Orthorhombic YCdSn2 from first principles

YCdSn2 was derived from CaCdSn2 (Amm2; itself made from CaSn by substitution) by replacing Ca by Y.

We optimised the atoms and lattice with plane-wave PBEsol in VASP, keeping the symmetry. For comparison we relaxed it with the machine-learned potential PET-MAD-S 1.6.

Computing times, on virtual CPUs of a shared server
Method | k-points | One run
PBEsol (VASP) | 8×8×8 | 2.2 min on 1 CPU
LAK (VASP) | 8×8×8 | 6.9 min on 1 CPU
PET-MAD-S 1.6 | n/a | under 1 s on 1 CPU
One run is the wall time to compute the 4-atom cell from scratch, at fixed geometry with those k-points, plus any analysis of its bands, orbitals and charges, which differs between methods.

A machine-learned potential finds that this structure, once disturbed, distorts and gains at least 120 meV per atom. The density of states is a broadened average over interpolated bands, and can be 20% or more from the value at the Fermi level itself. The Fermi velocity is from interpolated bands, which at times puts it 10 to 20% too low.

Orthorhombic, Amm2 (No. 38), with a = 4.263 Å, b = 4.415 Å, c = 11.042 Å
Y 2a (0, 0, 0.1192)
Cd 2b (1/2, 0, 0.8757)
Sn 2b (1/2, 0, 0.6075), 2a (0, 0, 0.3976)

Property | Method and value
Formation energy (eV/atom) | PBEsol gives −0.327, PET-MAD-S 1.6 gives −0.344
Volume per atom (Å³) | PBEsol gives 25.98, PET-MAD-S 1.6 gives 26.76
Density of states at E_F (states/eV per atom) | PBEsol gives 0.59
Mean Fermi velocity (10⁵ m/s) | PBEsol gives 5.1

It has no band gap in PBEsol, and the states at the Fermi level are mainly Y d and Sn p.

At 0 K, PET-MAD-S 1.6 finds it unstable, with imaginary vibration at the zone centre (down to 25i cm⁻¹).